Relaxed structures: NiAuSn8

In NiAuSn8, every Ni atom was replaced by Co, Cu, Pd or Ag. Each began in the structure of NiAuSn8, and the atoms and the lattice relaxed within its symmetry.

CoAuSn8 (C222), relaxed in LDA:
{"group": "C222", "cell": {"a": 6.345, "b": 11.227, "c": 6.328}, "sites": [["Au", "2c", 0, 0.5, 0.5], ["Co", "2a", 0, 0, 0], ["Sn", "8l", 0.1519, 0.1278, 0.682], ["Sn", "8l", 0.181, 0.3777, 0.1545]]}

CuAuSn8 (C222), relaxed in LDA:
{"group": "C222", "cell": {"a": 6.367, "b": 11.546, "c": 6.377}, "sites": [["Au", "2c", 0, 0.5, 0.5], ["Cu", "2a", 0, 0, 0], ["Sn", "8l", 0.1592, 0.1291, 0.6778], ["Sn", "8l", 0.1744, 0.373, 0.1614]]}

AgAuSn8 (C222), relaxed in LDA:
{"group": "C222", "cell": {"a": 6.429, "b": 11.644, "c": 6.475}, "sites": [["Ag", "2a", 0, 0, 0], ["Au", "2c", 0, 0.5, 0.5], ["Sn", "8l", 0.1626, 0.3692, 0.1677], ["Sn", "8l", 0.1631, 0.131, 0.6676]]}

AgAuSn8 (C222), held on the lattice of NiAuSn8, relaxed in LDA:
{"group": "C222", "cell": {"a": 6.336, "b": 11.338, "c": 6.365}, "sites": [["Ag", "2a", 0, 0, 0], ["Au", "2c", 0, 0.5, 0.5], ["Sn", "8l", 0.1599, 0.132, 0.6673], ["Sn", "8l", 0.1603, 0.3683, 0.1664]]}
